Crystal record: Al2SeS (P63mc)

This crystal was derived from In2SeS (P63mc; itself made from InSe by substitution) by replacing In by Al.

How was it computed?
The geometry is from PBE+D3(BJ) (VASP, 450 eV cutoff) under symmetry constraints. Single-point runs followed with the hybrid HSE06@PBE (GPAW) and r2SCAN+D3(BJ) (GPAW). Values from the machine-learned potential PET-MAD-S 1.6+D3(BJ) follow a separate relaxation.

Computing times, on virtual CPUs of a shared server
Method | k-points | One run
PBE+D3(BJ) (VASP) | 8×8×2 | not given
r2SCAN+D3(BJ) (GPAW) | 8×8×2 | 2.2 min on 2 CPUs
HSE06@PBE (GPAW) | 4×4×1 | 26 s on 2 CPUs
PET-MAD-S 1.6+D3(BJ) | n/a | under 1 s on 1 CPU
One run is the wall time to compute the 8-atom cell from scratch, at fixed geometry with those k-points, plus any analysis of its bands, orbitals and charges, which differs between methods.

The formation energy's elemental references include the S8 molecule.

Where are the atoms?
The crystal is hexagonal, P63mc (No. 186), with a = 3.636 Å, c = 16.033 Å. Its sites are S 2b (2/3, 1/3, 0.3970); Se 2b (2/3, 1/3, 0.0970); Al 2b (1/3, 2/3, 0.3330), 2b (1/3, 2/3, 0.1729).

What is known of its stability?
At 0 K, PBE+D3(BJ) finds no imaginary vibration at the zone centre.

What does the calculation predict?
Property | Method and value
Band gap (eV) | PBE+D3(BJ) gives 1.23, HSE06@PBE gives 1.92, r2SCAN+D3(BJ) gives 1.53
Formation energy (eV/atom) | PBE+D3(BJ) gives −0.776, PET-MAD-S 1.6+D3(BJ) gives −0.926
Volume per atom (Å³) | PBE+D3(BJ) gives 22.95, PET-MAD-S 1.6+D3(BJ) gives 23.30
Mean static permittivity | PBE+D3(BJ) gives 8.2
Bulk modulus (GPa) | PBE+D3(BJ) gives 33, PET-MAD-S 1.6+D3(BJ) gives 34
Harmonic-mean electron mass (m_e) | PBE+D3(BJ) gives 0.492

In PBE+D3(BJ) the gap is indirect; the valence edge is mainly S p and Se p.